Relaxed structures: Ca2ScAgTe4

In Ca2ScAgTe4, a fraction x of the Ca atoms was replaced by Sr. Every composition used one cell of 8 atoms with 2 of these sites, and the atoms and the lattice relaxed.

Ca2ScAgTe4 (P2/m), relaxed in PBEsol (VASP):
{"group": "P2/m", "cell": {"a": 7.402, "b": 4.299, "c": 7.555, "beta": 110.05}, "sites": [["Ag", "1a", 0, 0, 0], ["Ca", "1e", 0.5, 0.5, 0], ["Ca", "1g", 0.5, 0, 0.5], ["Sc", "1f", 0, 0.5, 0.5], ["Te", "2m", 0.2329, 0, 0.7356], ["Te", "2n", 0.2242, 0.5, 0.2462]]}

Ca2ScAgTe4 (P2/m), relaxed in TPSS (VASP):
{"group": "P2/m", "cell": {"a": 7.505, "b": 4.367, "c": 7.654, "beta": 109.81}, "sites": [["Ag", "1a", 0, 0, 0], ["Ca", "1e", 0.5, 0.5, 0], ["Ca", "1g", 0.5, 0, 0.5], ["Sc", "1f", 0, 0.5, 0.5], ["Te", "2m", 0.2325, 0, 0.7352], ["Te", "2n", 0.2267, 0.5, 0.2493]]}

Ca2ScAgTe4 (P2/m), relaxed in optB88-vdW (SIESTA):
{"group": "P2/m", "cell": {"a": 7.497, "b": 4.38, "c": 7.665, "beta": 109.8}, "sites": [["Ag", "1a", 0, 0, 0], ["Ca", "1e", 0.5, 0.5, 0], ["Ca", "1g", 0.5, 0, 0.5], ["Sc", "1f", 0, 0.5, 0.5], ["Te", "2m", 0.235, 0, 0.7348], ["Te", "2n", 0.2299, 0.5, 0.2518]]}

SrCaScAgTe4 (P2/m), unstable to distortion according to a learned potential, relaxed in PBEsol (VASP):
{"group": "P2/m", "cell": {"a": 7.453, "b": 4.343, "c": 7.718, "beta": 109.88}, "sites": [["Ag", "1a", 0, 0, 0], ["Ca", "1g", 0.5, 0, 0.5], ["Sc", "1f", 0, 0.5, 0.5], ["Sr", "1e", 0.5, 0.5, 0], ["Te", "2m", 0.2258, 0, 0.7254], ["Te", "2n", 0.22, 0.5, 0.2503]]}

SrCaScAgTe4 (P2/m), unstable to distortion according to a learned potential, relaxed in r2SCAN (VASP):
{"group": "P2/m", "cell": {"a": 7.58, "b": 4.412, "c": 7.807, "beta": 109.51}, "sites": [["Ag", "1a", 0, 0, 0], ["Ca", "1g", 0.5, 0, 0.5], ["Sc", "1f", 0, 0.5, 0.5], ["Sr", "1e", 0.5, 0.5, 0], ["Te", "2m", 0.2262, 0, 0.7255], ["Te", "2n", 0.2253, 0.5, 0.2554]]}

SrCaScAgTe4 (P2/m), unstable to distortion according to a learned potential, relaxed in TPSS (VASP):
{"group": "P2/m", "cell": {"a": 7.561, "b": 4.41, "c": 7.825, "beta": 109.65}, "sites": [["Ag", "1a", 0, 0, 0], ["Ca", "1g", 0.5, 0, 0.5], ["Sc", "1f", 0, 0.5, 0.5], ["Sr", "1e", 0.5, 0.5, 0], ["Te", "2m", 0.2256, 0, 0.7253], ["Te", "2n", 0.2229, 0.5, 0.2536]]}

SrCaScAgTe4 (P2/m), unstable to distortion according to a learned potential, relaxed in optB88-vdW (SIESTA):
{"group": "P2/m", "cell": {"a": 7.542, "b": 4.418, "c": 7.849, "beta": 109.72}, "sites": [["Ag", "1a", 0, 0, 0], ["Ca", "1g", 0.5, 0, 0.5], ["Sc", "1f", 0, 0.5, 0.5], ["Sr", "1e", 0.5, 0.5, 0], ["Te", "2m", 0.2288, 0, 0.7245], ["Te", "2n", 0.2255, 0.5, 0.256]]}

Sr2ScAgTe4 (P2/m), unstable to distortion according to a learned potential, relaxed in PBEsol (VASP):
{"group": "P2/m", "cell": {"a": 7.588, "b": 4.397, "c": 7.769, "beta": 110.26}, "sites": [["Ag", "1a", 0, 0, 0], ["Sc", "1f", 0, 0.5, 0.5], ["Sr", "1e", 0.5, 0.5, 0], ["Sr", "1g", 0.5, 0, 0.5], ["Te", "2m", 0.2204, 0, 0.7296], ["Te", "2n", 0.2095, 0.5, 0.2425]]}

Sr2ScAgTe4 (P2/m), unstable to distortion according to a learned potential, relaxed in r2SCAN (VASP):
{"group": "P2/m", "cell": {"a": 7.717, "b": 4.473, "c": 7.857, "beta": 109.85}, "sites": [["Ag", "1a", 0, 0, 0], ["Sc", "1f", 0, 0.5, 0.5], ["Sr", "1e", 0.5, 0.5, 0], ["Sr", "1g", 0.5, 0, 0.5], ["Te", "2m", 0.2212, 0, 0.7296], ["Te", "2n", 0.2148, 0.5, 0.2476]]}

Sr2ScAgTe4 (P2/m), unstable to distortion according to a learned potential, relaxed in optB88-vdW (SIESTA):
{"group": "P2/m", "cell": {"a": 7.67, "b": 4.483, "c": 7.888, "beta": 109.98}, "sites": [["Ag", "1a", 0, 0, 0], ["Sc", "1f", 0, 0.5, 0.5], ["Sr", "1e", 0.5, 0.5, 0], ["Sr", "1g", 0.5, 0, 0.5], ["Te", "2m", 0.2225, 0, 0.7296], ["Te", "2n", 0.2161, 0.5, 0.2482]]}
